Crystal record: Hf2VNi (P4/mmm)

Hf2VNi was modelled from Hf2VCo (P4/mmm; itself made from CoFe by substitution) by replacing Co by Ni.

How was it computed?
We optimised the atoms and lattice with plane-wave PBEsol in VASP, keeping the symmetry. For comparison we relaxed it with the machine-learned potential MACE-MPA-0.

Computing times, on virtual CPUs of a shared server
Method | k-points | One run
PBEsol (VASP) | 12×12×6 | 6 min on 2 CPUs
MACE-MPA-0 | n/a | under 1 s on 1 CPU
One run is the wall time to compute the 4-atom cell from scratch, at fixed geometry with those k-points, plus any analysis of its bands, orbitals and charges, which differs between methods.

The density of states is a broadened average over interpolated bands, and can be 20% or more from the value at the Fermi level itself. The Fermi velocity is from interpolated bands, which at times puts it 10 to 20% too low. The spins were started parallel, and another order may lie lower.

What does the calculation predict?
Formation energy (eV/atom): PBEsol gives −0.171, MACE-MPA-0 gives −0.166
Spin moment per atom (μB): PBEsol gives 0.05
Volume per atom (Å³): PBEsol gives 16.15, MACE-MPA-0 gives 17.04
Bulk modulus (GPa): MACE-MPA-0 gives 115
Density of states at E_F (states/eV per atom): PBEsol gives 1.14
Mean Fermi velocity (10⁵ m/s): PBEsol gives 3.1

It has no band gap in PBEsol, and the states at the Fermi level are mainly V d and Hf d.

What is known of its stability?
At 0 K, MACE-MPA-0 finds it unstable, with imaginary vibration in a supercell of 16 atoms (down to 32i cm⁻¹).

Where are the atoms?
{"space_group": "P4/mmm (No. 123)", "abc_angstrom": [3.158, 3.158, 6.478], "angles": [90, 90, 90], "sites": [["V", "1d", 0.5, 0.5, 0.5], ["Ni", "1c", 0.5, 0.5, 0], ["Hf", "2g", 0, 0, 0.2453]]}